Relaxed structures: Sc2PtSn

One point defect at a time was put into Sc2PtSn: Sc vacancy (next to 4 Pt, 5 Sc and 3 Sn); Pt-on-Sn antisite; Pt vacancy. The perfect cell has 32 atoms. Its lattice was held, and the atoms relaxed.

Sc2PtSn (P21/m), relaxed in PBEsol:
{"group": "P2_1/m", "cell": {"a": 5.698, "b": 4.409, "c": 6.975, "beta": 112.67}, "sites": [["Pt", "2e", 0.3516, 0.75, 0.6894], ["Sc", "2e", 0.162, 0.25, 0.431], ["Sc", "2e", 0.2553, 0.25, 0.9173], ["Sn", "2e", 0.3061, 0.75, 0.2279]]}

A neutral Sc vacancy (next to 4 Pt, 5 Sc and 3 Sn) in Sc2PtSn (P21/m), 32-atom cell, relaxed in r2SCAN:
31
Lattice="-3.0304 4.4146 -6.5947 3.0304 4.4146 6.5947 8.4091 0 -6.5807" pbc="T T T"
Sc 5.175 3.311 -10.35
Pt 5.57 5.483 -8.551
Sn 7.324 3.311 -8.106
Sc 4.382 3.311 -7.183
Sc 6.712 1.166 -6.045
Sc 0.949 5.478 -6.025
Sc 6.712 5.456 -6.045
Sn 3.81 1.048 -5.102
Sn 3.81 5.574 -5.102
Pt -0.217 3.311 -4.569
Pt 5.355 3.311 -4.634
Pt 5.585 7.726 -4.539
Sc 2.501 3.311 -3.731
Sc 2.434 7.726 -3.721
Sc 6.084 1.221 -2.926
Sc 6.084 5.401 -2.926
Sc 0.272 5.501 -2.844
Pt 2.868 1.092 -2.027
Pt 2.868 5.53 -2.027
Pt 8.601 5.554 -1.956
Sn 10.219 3.311 -1.65
Sn 4.63 7.726 -1.603
Sn 4.584 3.311 -1.478
Sc 7.45 3.311 -0.593
Sc 1.695 3.311 -0.515
Sc 1.672 7.726 -0.504
Sc 3.979 5.558 0.57
Sn 1.046 1.265 1.694
Sn 1.046 5.357 1.694
Pt 2.898 3.311 2.085
Sc 3.302 5.536 3.751

A neutral Sc vacancy (next to 4 Pt, 5 Sc and 3 Sn) in Sc2PtSn (P21/m), 32-atom cell, relaxed in PBEsol:
31
Lattice="-3.0106 4.4095 -6.4359 3.0106 4.4095 6.4359 8.3854 0 -6.4366" pbc="T T T"
Sc 5.15 3.307 -10.156
Pt 5.556 5.476 -8.37
Sn 7.293 3.307 -7.928
Sc 4.372 3.307 -7.022
Sc 6.705 1.169 -5.905
Sc 6.705 5.445 -5.905
Sc 0.955 5.469 -5.88
Sn 3.814 1.05 -5.01
Sn 3.814 5.564 -5.01
Pt 5.356 3.307 -4.504
Pt -0.215 3.307 -4.44
Pt 5.561 7.717 -4.442
Sc 2.485 3.307 -3.691
Sc 2.427 7.717 -3.679
Sc 6.047 1.197 -2.826
Sc 6.047 5.418 -2.826
Sc 0.291 5.5 -2.736
Pt 2.87 1.093 -1.999
Pt 2.87 5.521 -1.999
Pt 8.566 5.547 -1.934
Sn 10.178 3.307 -1.608
Sn 4.599 7.717 -1.555
Sn 4.562 3.307 -1.445
Sc 7.419 3.307 -0.613
Sc 1.689 3.307 -0.517
Sc 1.657 7.717 -0.493
Sc 3.965 5.554 0.555
Sn 1.05 1.266 1.657
Sn 1.05 5.348 1.657
Pt 2.886 3.307 2.036
Sc 3.301 5.523 3.7

A neutral Pt-on-Sn antisite in Sc2PtSn (P21/m), 32-atom cell, relaxed in r2SCAN:
32
Lattice="-3.0304 4.4146 -6.5947 3.0304 4.4146 6.5947 8.4091 0 -6.5807" pbc="T T T"
Sc 5.125 3.311 -10.288
Pt 5.503 5.503 -8.625
Sn 7.249 3.311 -8.065
Sc 4.352 3.311 -7.139
Sc 6.798 0.921 -6.137
Sc 6.798 5.701 -6.137
Sc 0.994 5.366 -6.01
Sn 3.855 1.141 -5.114
Sn -1.873 5.491 -5.096
Sn 3.855 5.481 -5.114
Pt 5.671 3.311 -4.642
Pt -0.165 3.311 -4.483
Pt 5.541 7.726 -4.511
Sc 2.472 7.726 -3.775
Sc 2.44 3.311 -3.652
Sc 8.355 3.311 -3.659
Sc 5.937 1.203 -2.894
Sc 5.937 5.419 -2.894
Sc 0.12 5.662 -2.762
Pt 2.832 1.1 -2.026
Pt 2.832 5.522 -2.026
Pt 8.534 5.533 -2.03
Sn 4.577 7.726 -1.596
Pt 10.321 3.311 -1.438
Sn 4.551 3.311 -1.275
Sc 1.653 3.311 -0.574
Sc 7.508 3.311 -0.578
Sc 1.528 7.726 -0.592
Sc 4.024 5.671 0.585
Sn 1.158 5.545 1.498
Pt 2.913 3.311 1.927
Sc 3.15 5.374 3.833

A neutral Pt-on-Sn antisite in Sc2PtSn (P21/m), 32-atom cell, relaxed in PBEsol:
32
Lattice="-3.0106 4.4095 -6.4359 3.0106 4.4095 6.4359 8.3854 0 -6.4366" pbc="T T T"
Sc 5.115 3.307 -10.093
Pt 5.512 5.494 -8.45
Sn 7.229 3.307 -7.864
Sc 4.352 3.307 -6.98
Sc 6.78 0.911 -6
Sc 6.78 5.703 -6
Sc 0.998 5.383 -5.864
Sn 3.851 1.131 -4.995
Sn -1.855 5.492 -4.975
Sn 3.851 5.483 -4.995
Pt 5.624 3.307 -4.508
Pt -0.169 3.307 -4.377
Pt 5.513 7.717 -4.391
Sc 2.444 7.717 -3.717
Sc 2.428 3.307 -3.612
Sc 8.287 3.307 -3.628
Sc 5.94 1.18 -2.793
Sc 5.94 5.434 -2.793
Sc 0.139 5.643 -2.667
Pt 2.832 1.102 -1.994
Pt 2.832 5.513 -1.994
Pt 8.523 5.53 -2.014
Sn 4.546 7.717 -1.543
Pt 10.274 3.307 -1.432
Sn 4.544 3.307 -1.287
Sc 1.655 3.307 -0.568
Sc 7.483 3.307 -0.582
Sc 1.525 7.717 -0.573
Sc 4.009 5.64 0.572
Sn 1.155 5.532 1.461
Pt 2.881 3.307 1.903
Sc 3.149 5.381 3.769

A neutral Pt vacancy in Sc2PtSn (P21/m), 32-atom cell, relaxed in r2SCAN:
31
Lattice="-3.0304 4.4146 -6.5947 3.0304 4.4146 6.5947 8.4091 0 -6.5807" pbc="T T T"
Sc 5.179 3.311 -10.241
Pt 5.503 5.559 -8.646
Sn 7.12 3.311 -7.665
Sc 4.241 3.311 -7.202
Sc 1.076 5.189 -6.133
Sc 6.783 0.884 -6
Sc 6.783 5.738 -6
Sn 3.85 1.127 -5.136
Sn -1.802 5.484 -5.104
Sn 3.85 5.495 -5.136
Pt 5.761 3.311 -4.817
Pt -0.044 3.311 -4.591
Pt 5.543 7.726 -4.501
Sc 8.272 3.311 -3.821
Sc 2.408 7.726 -3.796
Sc 2.587 3.311 -3.633
Sc 5.885 1.319 -2.869
Sc 5.885 5.303 -2.869
Sc 0.125 1.324 -2.746
Sc 0.125 5.298 -2.746
Pt 2.773 1.093 -2.073
Pt 2.773 5.529 -2.073
Pt 8.533 5.477 -2.051
Sn 4.566 7.726 -1.768
Sn 10.333 3.311 -1.621
Sn 4.499 3.311 -1.026
Sc 7.445 3.311 -0.562
Sc 1.587 7.726 -0.614
Sc 1.663 3.311 -0.449
Sc 4.107 5.848 0.462
Sn 1.228 5.552 1.49

A neutral Pt vacancy in Sc2PtSn (P21/m), 32-atom cell, relaxed in PBEsol:
31
Lattice="-3.0106 4.4095 -6.4359 3.0106 4.4095 6.4359 8.3854 0 -6.4366" pbc="T T T"
Sc 5.149 3.307 -10.072
Pt 5.512 5.551 -8.485
Sn 7.121 3.307 -7.592
Sc 4.233 3.307 -7.045
Sc 1.078 5.175 -5.955
Sc 6.756 0.93 -5.871
Sc 6.756 5.685 -5.871
Sn 3.839 1.108 -5.01
Sn -1.79 5.502 -4.97
Sn 3.839 5.506 -5.01
Pt 5.686 3.307 -4.684
Pt -0.079 3.307 -4.431
Pt 5.527 7.717 -4.401
Sc 8.198 3.307 -3.77
Sc 2.307 7.717 -3.78
Sc 2.605 3.307 -3.558
Sc 5.885 1.295 -2.763
Sc 5.885 5.319 -2.763
Sc 0.189 5.344 -2.669
Pt 2.788 1.094 -2.025
Pt 2.788 5.52 -2.025
Pt 8.522 5.473 -2.049
Sn 4.523 7.717 -1.736
Sn 10.291 3.307 -1.588
Sn 4.505 3.307 -0.979
Sc 7.43 3.307 -0.566
Sc 1.586 7.717 -0.581
Sc 1.668 3.307 -0.446
Sc 4.089 5.849 0.481
Sn 1.221 5.522 1.465
Sc 3.2 5.68 3.767
